Trigonal In3Ga2NSb4 from first principles

This crystal was modelled from In3Ga2AsSb4 (R3m; itself made from InSb by substitution) by replacing As by N.

Method
The geometry is from PBE (VASP, 520 eV cutoff) under symmetry constraints. Values from the machine-learned potential PET-OMAD-S follow a separate relaxation.

Computing times, on virtual CPUs of a shared server
Method | k-points | One run
PBE (VASP) | 9×9×9 | 3.9 min on 8 CPUs
PET-OMAD-S | n/a | under 1 s on 1 CPU
One run is the wall time to compute the 10-atom cell from scratch, at fixed geometry with those k-points, plus any analysis of its bands, orbitals and charges, which differs between methods.

A machine-learned potential finds that this structure, once disturbed, distorts and gains at least 47 meV per atom. The density of states is a broadened average over interpolated bands, and can be 20% or more from the value at the Fermi level itself.

Properties
Method | Formation energy (eV/atom) | Volume per atom (Å³) | Bulk modulus (GPa) | Density of states at E_F (states/eV per atom)
PBE | 0.068 | 29.60 | n/a | 0.14
PET-OMAD-S | 0.081 | 27.95 | 49 | n/a

It has no band gap in PBE.

Stability
At 0 K, PET-OMAD-S finds a vibration that is very soft or unstable. In PBE it is unstable against its elements.

Structure
The crystal is trigonal (R3m). Its primitive cell in JSON:
{"lattice_angstrom": [[-4.361, 0.0, 0.0], [2.1805, -3.7767, 0.0], [2.1805, 1.2589, 17.9732]], "species": ["Ga", "Ga", "N", "In", "In", "In", "Sb", "Sb", "Sb", "Sb"], "fractional": [[0.1765, 0.5883, 0.7648], [0.6119, 0.8059, 0.4178], [0.1045, 0.5523, 0.6568], [0.9849, 0.9925, 0.9774], [0.42, 0.21, 0.63], [0.8015, 0.4008, 0.2023], [0.8802, 0.9401, 0.8203], [0.3119, 0.156, 0.4679], [0.512, 0.756, 0.2681], [0.6965, 0.3482, 0.0447]]}